Computed properties of Fe3PtPdNi7 (Pmmm)

The starting structure is that of Ni3Fe (Pm-3m), with 1/9 of the Ni replaced by Pd and 1/9 of the Ni replaced by Pt in one ordered arrangement.

We optimised the atoms and lattice with plane-wave r2SCAN in VASP, keeping the symmetry. We then ran BEEF-vdW (VASP) on the result. For comparison we relaxed it with PBEsol (VASP) and the machine-learned potential SevenNet-l3i5.

Computing times, on virtual CPUs of a shared AMD EPYC server
Method | k-points | One run
r2SCAN (VASP) | 9×9×3 | not given
PBEsol (VASP) | 9×9×3 | not given
BEEF-vdW (VASP) | 9×9×3 | not given
SevenNet-l3i5 | n/a | under 1 s on 1 CPU
PBEsol+DMFT (w2dynamics) | 10×10×4 | 21 min on 16 CPUs
One run is the wall time to compute the 12-atom cell from scratch, at fixed geometry with those k-points, plus any analysis of its bands, orbitals and charges, which differs between methods. DMFT's k-points and times are for primitive cells, which can have fewer atoms, and one run covers its bands and all the iterations of its loop.

r2SCAN tends to overstate a metal's moments. BEEF-vdW is a GGA with nonlocal correlation for dispersion forces, fitted with surface chemistry in mind. The density of states is a broadened average over interpolated bands, and can be 20% or more from the value at the Fermi level itself. Bulk Fe3PtPdNi7 was computed with parallel spins. At its relaxed geometry under PBEsol, one antiparallel start ends within 15 meV per magnetic atom, so the true order is left open.

The crystal is orthorhombic (Pmmm). Its primitive cell in fractional coordinates:
a, b, c = 3.674, 3.662, 10.497 Å; α, β, γ = 90°, 90°, 90°
Fe 0 0 0.6834
Fe 0 0 0
Fe 0 0 0.3166
Ni 0.5 0.5 0.681
Ni 0.5 0 0.841
Ni 0 0.5 0.8411
Ni 0.5 0.5 0
Ni 0.5 0 0.159
Ni 0 0.5 0.1589
Ni 0.5 0.5 0.319
Pd 0.5 0 0.5
Pt 0 0.5 0.5

At 0 K, SevenNet-l3i5 finds no imaginary vibration in a supercell of 48 atoms.

Property | r2SCAN | PBEsol | SevenNet-l3i5 | BEEF-vdW
Formation energy (eV/atom) | −0.120 | −0.062 | −0.078 | n/a
Spin moment per atom (μB) | 1.29 | 1.13 | n/a | 1.14
Volume per atom (Å³) | 11.77 | 11.47 | 11.89 | n/a
Bulk modulus (GPa) | n/a | n/a | 210 | n/a
Density of states within 0.4 eV of E_F (states/eV per atom) | 0.69 | 0.96 | n/a | 0.94

It has no band gap in r2SCAN, and the states at the Fermi level are mainly Ni d. Dynamical mean-field theory (PBEsol+DMFT in w2dynamics; U = 6.6 eV and J = 0.82 eV on Fe d; U = 8.5 eV and J = 0.93 eV on Ni d; U = 5.1 eV and J = 0.7 eV on Pd d) describes the paramagnet at 600 K. Such results depend on U and J. The paramagnet is a bad metal, in which d electrons of Fe scatter too strongly to form quasiparticles, so it has no mass enhancement. It has unscreened d moments of up to 2.7 μB.